Relaxed structures from a DFT study of C on Li's site in LiNbO3 (R3c)

They can include metastable forms and reference structures, such as a clean host or a free molecule. Learned potentials proposed many of the starting structures, and made any amorphous part.

A periodic cell (CLi15Nb16O48, charge +2, net moment 1 μB), relaxed in DD-RSH-CAM:
80
Lattice="-5.1376 -8.8986 0 -10.2753 0 0 -5.1376 -2.9662 -9.2559" pbc="T T T"
Nb -12.866 -10.461 -8.467
Nb -18.029 -10.303 -8.468
Nb -15.274 -5.94 -8.477
Nb -10.283 -5.926 -8.542
O -12.196 -8.921 -7.71
O -9.242 -7.194 -7.681
O -11.894 -6.199 -7.666
O -6.743 -6.138 -7.736
O -9.695 -4.411 -7.652
O -11.882 -2.775 -7.715
O -14.485 -10.617 -7.623
O -17.344 -8.854 -7.632
O -14.387 -7.276 -7.597
O -9.299 -10.56 -7.504
O -14.745 -4.486 -7.489
O -6.767 -2.795 -7.502
Li -10.26 -8.877 -6.989
Li -7.7 -4.493 -6.977
Li -12.808 -4.441 -6.98
Li -15.415 -8.899 -6.921
Nb -12.85 -7.408 -6.232
Nb -7.688 -7.367 -6.246
Nb -10.255 -2.954 -6.238
Nb -5.129 -2.977 -6.177
O -16.044 -10.338 -5.389
O -13.832 -8.731 -5.367
O -8.699 -8.644 -5.353
O -16.334 -7.625 -5.383
O -11.185 -7.647 -5.353
O -10.879 -10.362 -5.278
O -13.412 -5.935 -5.309
O -8.298 -5.865 -5.341
O -11.304 -4.261 -5.328
O -8.703 -3.209 -5.303
O -6.125 -4.264 -5.248
O -13.787 -3.186 -5.237
Li -7.719 -10.285 -4.808
Li -15.359 -5.952 -4.781
Li -7.717 -1.513 -4.685
Li -10.225 -5.913 -4.61
Nb -15.411 -8.894 -3.966
Nb -10.363 -8.81 -3.977
Nb -7.682 -4.512 -3.879
Nb -12.695 -4.366 -3.933
O -6.777 -9.109 -3.097
O -14.772 -7.377 -3.077
O -9.294 -1.304 -3.081
O -11.905 -9.102 -3.042
O -9.688 -7.382 -3.018
O -11.822 -5.713 -3.021
O -9.313 -4.746 -3.013
O -4.154 -4.662 -2.981
O -7.119 -2.978 -2.986
O -4.125 -1.271 -3.002
O -6.698 -5.8 -2.934
O -12.144 -2.926 -2.925
Li -12.77 -7.363 -2.443
Li -7.792 -7.391 -2.44
Li -10.173 -3.065 -2.354
Li -5.183 -2.925 -2.375
Nb -4.969 -5.816 -1.762
Nb -7.738 -1.554 -1.679
Nb -2.741 -1.374 -1.748
Nb -10.279 -5.949 -1.537
C -15.469 -8.882 -0.671
O -14.189 -8.91 -0.663
O -8.337 -8.829 -0.724
O -5.809 -7.747 -0.681
O -11.373 -7.262 -0.748
O -13.78 -6.187 -0.71
O -8.631 -6.226 -0.705
O -5.713 -4.49 -0.717
O -10.894 -4.422 -0.704
O -8.865 -2.832 -0.688
O -3.538 -2.692 -0.728
O -6.164 -1.706 -0.697
O -11.002 -1.079 -0.692
Li -7.683 -4.514 -0.076
Li -10.404 -8.898 -0.027
Li -2.505 -4.33 -0.004

A periodic cell (CLi15Nb16O48, charge +2, net moment 1 μB), relaxed in DD-RSH-CAM:
80
Lattice="-5.1376 -8.8986 0 -10.2753 0 0 -5.1376 -2.9662 -9.2559" pbc="T T T"
Nb -17.82 -10.42 -8.708
Nb -12.875 -10.255 -8.69
Nb -15.53 -6.045 -8.704
Nb -10.276 -5.93 -8.508
O -9.567 -10.817 -7.896
O -14.896 -4.112 -7.895
C -5.151 -2.958 -7.928
O -6.425 -2.849 -7.906
O -14.365 -10.711 -7.683
O -17.508 -8.889 -7.659
O -9.28 -7.225 -7.652
O -14.369 -7.086 -7.668
O -11.903 -6.164 -7.654
O -9.666 -4.408 -7.655
O -12.228 -8.903 -7.646
O -6.746 -6.128 -7.621
O -11.877 -2.766 -7.609
Li -10.315 -9.114 -6.942
Li -15.405 -8.902 -6.888
Li -7.49 -4.402 -6.933
Li -13.026 -4.269 -6.924
Nb -7.732 -7.464 -6.274
Nb -12.87 -7.349 -6.259
Nb -10.228 -2.981 -6.254
O -15.966 -10.34 -5.406
O -13.889 -8.654 -5.405
O -8.755 -8.712 -5.358
O -16.39 -7.699 -5.386
O -8.624 -3.208 -5.364
O -10.965 -10.334 -5.301
O -11.23 -7.624 -5.321
O -13.448 -5.868 -5.335
O -8.326 -5.905 -5.332
O -11.263 -4.267 -5.307
O -6.114 -4.344 -5.282
O -13.71 -3.145 -5.255
Li -10.26 -5.935 -4.858
Li -17.891 -10.31 -4.767
Li -12.937 -10.32 -4.744
Li -15.405 -6.047 -4.736
Nb -5.14 -2.959 -4.565
Nb -10.329 -8.798 -3.95
Nb -7.753 -4.558 -3.96
Nb -15.412 -8.9 -3.945
Nb -12.723 -4.437 -3.922
O -4.267 -4.438 -3.178
O -6.807 -2.976 -3.199
O -4.3 -1.499 -3.197
O -6.785 -9.196 -3.117
O -14.834 -7.335 -3.108
O -9.205 -1.285 -3.117
O -11.907 -9.074 -3.048
O -9.582 -7.425 -2.992
O -11.846 -5.791 -2.971
O -6.747 -5.77 -3.029
O -9.344 -4.611 -3.031
O -12.162 -2.969 -3.009
Li -12.947 -7.451 -2.419
Li -7.633 -7.5 -2.4
Li -10.216 -2.867 -2.385
Li -5.14 -2.972 -1.906
Nb -10.239 -5.919 -1.723
Nb -5.167 -5.93 -1.628
Nb -7.685 -1.458 -1.638
Nb -2.561 -1.502 -1.628
O -13.352 -8.857 -0.796
O -8.312 -8.862 -0.797
O -6.219 -7.141 -0.803
O -13.813 -6.178 -0.783
O -8.725 -2.754 -0.809
O -11.279 -1.784 -0.783
O -8.649 -6.12 -0.657
O -5.735 -4.401 -0.724
O -3.605 -2.766 -0.725
O -6.083 -1.738 -0.722
O -11.252 -7.25 -0.579
O -10.951 -4.394 -0.615
Li -2.674 -4.486 -0.043
Li -7.688 -4.317 -0.047
Li -5.04 -0.073 -0.027

A periodic cell (CLi15Nb16O48, charge +2, net moment 1 μB), relaxed in HSE06:
80
Lattice="-5.1376 -8.8986 0 -10.2753 0 0 -5.1376 -2.9662 -9.2559" pbc="T T T"
Nb -12.882 -10.455 -8.47
Nb -18.034 -10.267 -8.484
Nb -15.34 -5.91 -8.467
Nb -10.274 -5.937 -8.54
O -12.186 -8.895 -7.714
O -9.25 -7.226 -7.665
O -11.902 -6.175 -7.661
O -6.75 -6.088 -7.716
O -9.672 -4.404 -7.682
O -11.866 -2.793 -7.731
O -14.495 -10.577 -7.638
O -17.312 -8.818 -7.609
O -14.403 -7.256 -7.627
O -9.302 -10.525 -7.5
O -14.731 -4.456 -7.514
O -6.764 -2.787 -7.503
Li -10.298 -8.875 -6.973
Li -12.809 -4.426 -6.97
Li -7.732 -4.447 -6.98
Li -15.411 -8.901 -6.919
Nb -12.867 -7.396 -6.24
Nb -7.707 -7.425 -6.233
Nb -10.324 -2.973 -6.246
Nb -5.132 -2.955 -6.176
O -16.074 -10.328 -5.387
O -13.845 -8.743 -5.391
O -16.34 -7.6 -5.363
O -8.359 -5.861 -5.361
O -8.699 -8.668 -5.313
O -11.201 -7.642 -5.329
O -13.443 -5.926 -5.305
O -11.313 -4.277 -5.348
O -6.129 -4.263 -5.284
O -8.703 -3.197 -5.348
O -10.918 -10.338 -5.25
O -13.786 -3.162 -5.244
Li -17.991 -10.327 -4.768
Li -7.778 -1.538 -4.796
Li -15.382 -5.926 -4.671
Li -10.316 -5.902 -4.61
Nb -15.411 -8.894 -3.964
Nb -7.74 -4.57 -3.981
Nb -10.413 -8.81 -3.935
Nb -12.797 -4.397 -3.88
O -6.785 -9.094 -3.078
O -14.757 -7.392 -3.075
O -9.281 -1.334 -3.093
O -9.669 -7.378 -3.024
O -6.719 -5.776 -3.038
O -11.792 -5.718 -3.015
O -9.329 -4.689 -3.021
O -4.14 -4.666 -2.975
O -7.087 -2.932 -3.014
O -4.172 -1.292 -2.984
O -11.957 -9.041 -2.929
O -12.154 -2.894 -2.94
Li -7.782 -7.384 -2.431
Li -10.248 -3.047 -2.428
Li -5.15 -3.026 -2.367
Li -12.815 -7.284 -2.349
Nb -7.703 -1.682 -1.75
Nb -2.752 -1.4 -1.76
Nb -5.071 -5.916 -1.671
Nb -10.258 -5.927 -1.538
C -15.4 -8.955 -0.665
O -14.111 -8.983 -0.69
O -8.319 -8.836 -0.712
O -5.745 -7.826 -0.658
O -11.275 -7.246 -0.711
O -13.662 -6.241 -0.694
O -8.565 -6.205 -0.745
O -5.747 -4.472 -0.705
O -10.866 -4.353 -0.714
O -8.732 -2.818 -0.726
O -3.534 -2.729 -0.721
O -6.158 -1.702 -0.721
O -10.94 -1.164 -0.677
Li -12.805 -4.4 -0.072
Li -7.654 -4.548 -0.021
Li -5.258 -0.005 0
